Relaxed structures: Ti6BiSb

In Ti6BiSb, every Ti atom was replaced by Sc, Zr or Hf. Each began in the structure of Ti6BiSb, and the atoms and the lattice relaxed within its symmetry.

Zr6BiSb (P-6m2), held on the lattice of Ti6BiSb, relaxed in PBE (VASP):
{"group": "P-6m2", "cell": {"a": 5.93, "c": 4.794}, "sites": [["Bi", "1d", "1/3", "2/3", 0.5], ["Sb", "1e", "2/3", "1/3", 0], ["Zr", "3j", 0.1647, 0.3293, 0], ["Zr", "3k", 0.333, 0.1665, 0.5]]}
